Relaxed structures: TaMoN2

In TaMoN2, every Ta atom was replaced by V, Nb, Ru or W. Each began in the structure of TaMoN2, and the atoms and the lattice relaxed within its symmetry.

WMoN2 (P-3m1), held on the lattice of TaMoN2, relaxed in PBE (Quantum ESPRESSO):
{"group": "P-3m1", "cell": {"a": 2.892, "c": 5.783}, "sites": [["Mo", "1b", 0, 0, 0.5], ["N", "2d", "1/3", "2/3", 0.7519], ["W", "1a", 0, 0, 0]]}
